Relaxed structures: BaPd2Au4

Films of BaPd2Au4 were cut with (100) or (101) faces. Each has the bulk's composition, and bare surfaces. Indices refer to the conventional cell of the ordered crystal (I4/mmm). The in-plane lattice was held at the bulk's, and all atoms relaxed.

The (100) surface of BaPd2Au4 (I4/mmm), 10.5 Å film, relaxed in r2SCAN (VASP):
21
Lattice="7.1152 0 0 0 5.5337 0 0 0 22.7769" pbc="T T F"
Au 1.995 0 6.535
Au 5.12 0 6.535
Ba 3.558 2.767 7.37
Pd 0 1.359 8.096
Pd 0 4.175 8.096
Au 2.206 0 9.273
Au 4.909 0 9.273
Au 1.542 2.767 9.936
Au 5.573 2.767 9.936
Ba 0 0 11.388
Pd 3.558 1.373 11.388
Pd 3.558 4.161 11.388
Au 1.542 2.767 12.841
Au 5.573 2.767 12.841
Au 2.206 0 13.504
Au 4.909 0 13.504
Pd 0 1.359 14.681
Pd 0 4.175 14.681
Ba 3.558 2.767 15.407
Au 1.995 0 16.242
Au 5.12 0 16.242

The (100) surface of BaPd2Au4 (I4/mmm), 10.5 Å film, relaxed in PBEsol (VASP):
21
Lattice="7.0199 0 0 0 5.458 0 0 0 22.7769" pbc="T T F"
Au 2.032 0 6.589
Au 4.988 0 6.589
Ba 3.51 2.729 7.452
Pd 0 1.34 8.1
Pd 0 4.118 8.1
Au 2.164 0 9.303
Au 4.856 0 9.303
Au 1.501 2.729 9.958
Au 5.519 2.729 9.958
Ba 0 0 11.388
Pd 3.51 1.356 11.388
Pd 3.51 4.102 11.388
Au 1.501 2.729 12.819
Au 5.519 2.729 12.819
Au 2.164 0 13.474
Au 4.856 0 13.474
Pd 0 1.34 14.677
Pd 0 4.118 14.677
Ba 3.51 2.729 15.325
Au 2.032 0 16.188
Au 4.988 0 16.188

The (101) surface of BaPd2Au4 (I4/mmm), 12.9 Å film, relaxed in r2SCAN (VASP):
21
Lattice="5.7419 -0.0004 0 -1.3329 5.585 0 0 0 24.2336" pbc="T T F"
Au 1.4 0.614 6.484
Au 4.137 4.08 6.484
Pd 4.131 1.271 6.8
Ba 1.362 3.458 7.583
Pd 5.5 0.19 8.9
Au 2.647 0.616 9.112
Au 4.424 2.867 9.112
Au 0.935 2.036 10.767
Au 2.646 4.202 10.767
Pd -0.224 4.709 11.055
Ba 3.998 1.377 12.117
Pd 1.144 3.63 13.179
Au 1.318 0.718 13.467
Au 4.016 4.136 13.467
Au -0.394 2.137 15.121
Au 2.238 5.472 15.121
Pd 2.495 2.563 15.333
Ba -0.442 4.881 16.651
Pd 3.864 1.482 17.433
Au 0.853 2.14 17.75
Au 2.525 4.258 17.75

The (101) surface of BaPd2Au4 (I4/mmm), 12.9 Å film, relaxed in PBEsol (VASP):
21
Lattice="5.6646 -0.0001 0 -1.3147 5.5099 0 0 0 24.2336" pbc="T T F"
Au 1.376 0.623 6.567
Au 4.063 4.027 6.567
Pd 4.11 1.227 6.841
Ba 1.335 3.418 7.644
Pd 5.434 0.182 8.936
Au 2.617 0.609 9.141
Au 4.365 2.823 9.141
Au 0.92 2.002 10.792
Au 2.616 4.15 10.792
Pd -0.214 4.641 11.062
Ba 3.944 1.358 12.117
Pd 1.123 3.586 13.172
Au 1.303 0.715 13.442
Au 3.957 4.076 13.442
Au -0.393 2.108 15.093
Au 2.208 5.403 15.093
Pd 2.453 2.535 15.298
Ba -0.426 4.808 16.589
Pd 3.778 1.49 17.392
Au 0.847 2.093 17.667
Au 2.51 4.2 17.667
